Relaxed structures: Ca2RhPt3Sn4

One point defect at a time was put into Ca2RhPt3Sn4: Sn vacancy (site 1 of 3); Rh-on-Pt antisite (4-fold site). The perfect cell has 30 atoms. Its lattice was held, and the atoms relaxed.

A neutral Sn vacancy (site 1 of 3) in Ca2RhPt3Sn4 (P-4m2), 30-atom cell, relaxed in r2SCAN:
{"group": "C222", "cell": {"a": 6.264, "b": 18.792, "c": 11.137}, "sites": [["Ca", "4k", 0.25, 0.25, 0.2471], ["Ca", "8l", 0.2477, 0.4188, 0.7479], ["Pt", "2b", 0, 0.5, 0], ["Pt", "4g", 0, 0.1666, 0], ["Pt", "4k", 0.25, 0.25, 0.634], ["Pt", "8l", 0.238, 0.0842, 0.3606], ["Rh", "2a", 0, 0, 0], ["Rh", "4g", 0, 0.3327, 0], ["Sn", "2d", 0, 0, 0.5], ["Sn", "4h", 0, 0.169, 0.5], ["Sn", "4h", 0, 0.3427, 0.5], ["Sn", "4k", 0.25, 0.25, 0.8692], ["Sn", "8l", 0.2488, 0.4169, 0.1287]]}

A neutral Sn vacancy (site 1 of 3) in Ca2RhPt3Sn4 (P-4m2), 30-atom cell, relaxed in PBEsol:
{"group": "C222", "cell": {"a": 6.205, "b": 18.615, "c": 11.162}, "sites": [["Ca", "4k", 0.25, 0.25, 0.2479], ["Ca", "8l", 0.2477, 0.4189, 0.7488], ["Pt", "2b", 0, 0.5, 0], ["Pt", "4g", 0, 0.1671, 0], ["Pt", "4k", 0.25, 0.25, 0.6341], ["Pt", "8l", 0.2391, 0.0834, 0.3598], ["Rh", "2a", 0, 0, 0], ["Rh", "4g", 0, 0.3324, 0], ["Sn", "2d", 0, 0, 0.5], ["Sn", "4h", 0, 0.1684, 0.5], ["Sn", "4h", 0, 0.3432, 0.5], ["Sn", "4k", 0.25, 0.25, 0.8675], ["Sn", "8l", 0.249, 0.4167, 0.1293]]}

A neutral Rh-on-Pt antisite (4-fold site) in Ca2RhPt3Sn4 (P-4m2), 30-atom cell, relaxed in r2SCAN:
{"group": "C222", "cell": {"a": 6.264, "b": 18.792, "c": 11.137}, "sites": [["Ca", "4k", 0.25, 0.25, 0.2448], ["Ca", "8l", 0.2473, 0.0833, 0.7544], ["Pt", "4g", 0, 0.1658, 0], ["Pt", "4k", 0.25, 0.25, 0.6369], ["Pt", "8l", 0.2498, 0.0833, 0.3628], ["Rh", "2a", 0, 0, 0], ["Rh", "2b", 0, 0.5, 0], ["Rh", "4g", 0, 0.3329, 0], ["Sn", "2c", 0, 0.5, 0.5], ["Sn", "2d", 0, 0, 0.5], ["Sn", "4h", 0, 0.1667, 0.5], ["Sn", "4h", 0, 0.3334, 0.5], ["Sn", "4k", 0.25, 0.25, 0.8711], ["Sn", "8l", 0.245, 0.4181, 0.1278]]}

A neutral Rh-on-Pt antisite (4-fold site) in Ca2RhPt3Sn4 (P-4m2), 30-atom cell, relaxed in PBEsol:
{"group": "C222", "cell": {"a": 6.205, "b": 18.615, "c": 11.162}, "sites": [["Ca", "4k", 0.25, 0.25, 0.2446], ["Ca", "8l", 0.2473, 0.0833, 0.7547], ["Pt", "4g", 0, 0.1657, 0], ["Pt", "4k", 0.25, 0.25, 0.6381], ["Pt", "8l", 0.2498, 0.0833, 0.3616], ["Rh", "2a", 0, 0, 0], ["Rh", "2b", 0, 0.5, 0], ["Rh", "4g", 0, 0.3329, 0], ["Sn", "2c", 0, 0.5, 0.5], ["Sn", "2d", 0, 0, 0.5], ["Sn", "4h", 0, 0.1667, 0.5], ["Sn", "4h", 0, 0.3334, 0.5], ["Sn", "4k", 0.25, 0.25, 0.8703], ["Sn", "8l", 0.2449, 0.4182, 0.1286]]}
